Relaxed structures: Mn2Rh6B

One point defect at a time was put into Mn2Rh6B: B vacancy; B interstitial; H interstitial. The perfect cell has 36 atoms. Its lattice was held, and the atoms relaxed.

Mn2Rh6B (Fm-3m), spin-polarized, relaxed in PBEsol:
{"group": "Fm-3m", "cell": {"a": 7.749}, "sites": [["B", "4a", 0, 0, 0], ["Mn", "8c", 0.25, 0.25, 0.25], ["Rh", "24e", 0, 0, 0.2593]]}

A neutral B vacancy in Mn2Rh6B (Fm-3m), 36-atom cell, spin-polarized, relaxed in r2SCAN:
{"group": "Pm-3m", "cell": {"a": 7.838}, "sites": [["B", "3c", 0, 0.5, 0.5], ["Mn", "8g", 0.2487, 0.2487, 0.2487], ["Rh", "6e", 0, 0, 0.2453], ["Rh", "6f", 0.2592, 0.5, 0.5], ["Rh", "12h", 0, 0.239, 0.5]]}

A neutral B vacancy in Mn2Rh6B (Fm-3m), 36-atom cell, spin-polarized, relaxed in PBEsol:
{"group": "Pm-3m", "cell": {"a": 7.749}, "sites": [["B", "3c", 0, 0.5, 0.5], ["Mn", "8g", 0.2464, 0.2464, 0.2464], ["Rh", "6e", 0, 0, 0.2459], ["Rh", "6f", 0.2594, 0.5, 0.5], ["Rh", "12h", 0, 0.2389, 0.5]]}

A neutral B interstitial in Mn2Rh6B (Fm-3m), 36-atom cell, spin-polarized, relaxed in r2SCAN:
{"group": "Cmmm", "cell": {"a": 11.085, "b": 11.085, "c": 7.838}, "sites": [["B", "2a", 0, 0, 0], ["B", "4h", 0.2495, 0, 0.5], ["B", "4i", 0, 0.2583, 0], ["Mn", "4k", 0, 0, 0.2779], ["Mn", "4l", 0, 0.5, 0.2501], ["Mn", "8m", 0.25, 0.25, 0.2531], ["Rh", "8n", 0, 0.2531, 0.26], ["Rh", "8o", 0.2493, 0.5, 0.2428], ["Rh", "8p", 0.1301, 0.1263, 0], ["Rh", "8p", 0.1315, 0.3817, 0], ["Rh", "8q", 0.1199, 0.3715, 0.5], ["Rh", "8q", 0.1227, 0.1323, 0.5]]}

A neutral B interstitial in Mn2Rh6B (Fm-3m), 36-atom cell, spin-polarized, relaxed in PBEsol:
{"group": "Cmmm", "cell": {"a": 10.959, "b": 10.959, "c": 7.749}, "sites": [["B", "2a", 0, 0, 0], ["B", "4h", 0.2495, 0, 0.5], ["B", "4i", 0, 0.2554, 0], ["Mn", "4k", 0, 0, 0.2751], ["Mn", "4l", 0, 0.5, 0.2502], ["Mn", "8m", 0.25, 0.25, 0.2539], ["Rh", "8n", 0, 0.2521, 0.2599], ["Rh", "8o", 0.249, 0.5, 0.2421], ["Rh", "8p", 0.1297, 0.3816, 0], ["Rh", "8p", 0.133, 0.1269, 0], ["Rh", "8q", 0.1199, 0.3714, 0.5], ["Rh", "8q", 0.1216, 0.1317, 0.5]]}

A neutral H interstitial in Mn2Rh6B (Fm-3m), 36-atom cell, spin-polarized, relaxed in r2SCAN:
{"group": "Cmmm", "cell": {"a": 11.085, "b": 11.085, "c": 7.838}, "sites": [["B", "4h", 0.2498, 0, 0.5], ["B", "4i", 0, 0.2527, 0], ["H", "2a", 0, 0, 0], ["Mn", "4k", 0, 0, 0.2602], ["Mn", "4l", 0, 0.5, 0.2492], ["Mn", "8m", 0.25, 0.25, 0.2495], ["Rh", "8n", 0, 0.2513, 0.2597], ["Rh", "8o", 0.2495, 0.5, 0.2415], ["Rh", "8p", 0.1287, 0.1217, 0], ["Rh", "8p", 0.1306, 0.3799, 0], ["Rh", "8q", 0.1203, 0.3707, 0.5], ["Rh", "8q", 0.1212, 0.1305, 0.5]]}

A neutral H interstitial in Mn2Rh6B (Fm-3m), 36-atom cell, spin-polarized, relaxed in PBEsol:
{"group": "Cmmm", "cell": {"a": 10.959, "b": 10.959, "c": 7.749}, "sites": [["B", "4h", 0.2498, 0, 0.5], ["B", "4i", 0, 0.252, 0], ["H", "2a", 0, 0, 0], ["Mn", "4k", 0, 0, 0.2599], ["Mn", "4l", 0, 0.5, 0.2497], ["Mn", "8m", 0.25, 0.25, 0.2504], ["Rh", "8n", 0, 0.2512, 0.2598], ["Rh", "8o", 0.2494, 0.5, 0.2412], ["Rh", "8p", 0.1296, 0.1218, 0], ["Rh", "8p", 0.1303, 0.3799, 0], ["Rh", "8q", 0.1203, 0.3706, 0.5], ["Rh", "8q", 0.1208, 0.1304, 0.5]]}
